Relaxed structures: HgGaAlS3Se

In HgGaAlS3Se, a fraction x of the Hg atoms was replaced by Mg. Every composition used one cell of 14 atoms with 2 of these sites, and the atoms and the lattice relaxed.

HgGaAlS3Se (P1), relaxed in PBEsol (VASP):
14
Lattice="2.8637 -2.7318 5.1576 -2.7761 2.879 5.1502 -5.4636 -5.6092 0.0113" pbc="T T T"
S -4.006 -4.067 1.435
S -1.471 -1.52 1.438
Se -4.145 -1.145 3.647
Se -4.057 -6.755 3.656
S -1.198 -4.256 3.77
S -1.286 1.354 3.761
Ga 0.102 -5.508 5.178
Hg -2.706 -2.733 5.164
Hg 2.846 -2.733 5.162
Ga 0.014 0.102 5.168
S -4.159 -4.251 6.597
S -1.231 -1.189 6.583
Al -2.652 -5.53 7.713
Al -2.74 0.08 7.703

MgHgGa2Al2S6Se2 (P1), relaxed in PBEsol (VASP):
14
Lattice="2.8473 -2.7249 5.1289 -2.7676 2.8743 5.127 -5.4469 -5.605 0.0141" pbc="T T T"
S -4.038 -4.074 1.367
S -1.426 -1.498 1.36
Se -4.105 -1.136 3.612
Se -4.054 -6.816 3.705
S -1.239 -4.265 3.724
S -6.729 -4.188 3.811
Ga 0.091 -5.495 5.122
Mg -8.191 -2.75 5.171
Hg -2.701 -2.732 5.152
Ga 0.011 0.1 5.153
S -4.161 -4.235 6.587
S -1.234 -1.189 6.57
Al -2.636 -5.514 7.672
Al -2.76 0.08 7.669

MgGaAlS3Se (P1), relaxed in r2SCAN (VASP):
14
Lattice="2.846 -2.7256 5.1563 -2.7715 2.8771 5.1583 -5.4657 -5.625 0.0162" pbc="T T T"
S -4.083 -4.07 1.37
S -1.412 -1.511 1.361
Se -4.075 -6.859 3.74
Se -4.15 -1.245 3.732
S -6.764 -4.192 3.832
S -1.222 -4.181 3.823
Ga 0.081 -5.507 5.166
Mg -8.213 -2.768 5.214
Mg -2.672 -2.757 5.205
Ga 0.005 0.107 5.159
S -4.107 -4.248 6.527
S -1.313 -1.182 6.519
Al -2.679 -5.529 7.716
Al -2.754 0.085 7.709

MgGaAlS3Se (P1), relaxed in PBEsol (VASP):
14
Lattice="2.8271 -2.7137 5.1046 -2.7553 2.8663 5.1088 -5.4315 -5.602 0.0163" pbc="T T T"
Mg 0.022 -0.02 0.043
S -4.027 -4.076 1.382
S -1.434 -1.483 1.373
Se -4.02 -6.797 3.671
Se -4.096 -1.206 3.665
S -1.243 -4.192 3.762
S -1.319 1.399 3.756
Ga 0.079 -5.486 5.112
Ga 0.004 0.105 5.106
Mg -2.658 -2.745 5.158
S -4.114 -4.208 6.488
S -1.276 -1.199 6.481
Al -2.663 -5.505 7.642
Al -2.738 0.086 7.636
